Relaxed structures: WSeTe

Biaxial strain was applied to a sheet of WSeTe in its plane. Positive strain is tensile. Only the atoms relaxed in the strained cells.

A sheet of WSeTe, -2.4% biaxial strain in its plane, relaxed in PBEsol (ABINIT):
6
Lattice="5.7186 0 0 0 3.3113 0 0 0 16.6831" pbc="T T F"
Te 1.995 0 6.454
Se 4.842 1.656 6.661
W 3.939 0 8.34
W 0.992 1.656 8.34
Se 4.842 1.656 10.018
Te 1.995 0 10.225

A sheet of WSeTe, -1.2% biaxial strain in its plane, relaxed in PBEsol (ABINIT):
6
Lattice="5.789 0 0 0 3.352 0 0 0 16.6831" pbc="T T F"
Te 2.021 0 6.479
Se 4.9 1.676 6.672
W 3.996 0 8.34
W 0.995 1.676 8.34
Se 4.9 1.676 10.007
Te 2.021 0 10.201

A sheet of WSeTe, +1.2% biaxial strain in its plane, relaxed in PBEsol (ABINIT):
6
Lattice="5.9296 0 0 0 3.4334 0 0 0 16.6831" pbc="T T F"
Te 2.072 0 6.522
Se 5.017 1.717 6.695
W 4.108 0 8.34
W 1.004 1.717 8.34
Se 5.017 1.717 9.984
Te 2.072 0 10.157

A sheet of WSeTe, +2.4% biaxial strain in its plane, relaxed in PBEsol (ABINIT):
6
Lattice="5.9999 0 0 0 3.4741 0 0 0 16.6831" pbc="T T F"
Te 2.098 0 6.543
Se 5.076 1.737 6.705
W 4.166 0 8.34
W 1.008 1.737 8.34
Se 5.076 1.737 9.975
Te 2.098 0 10.136
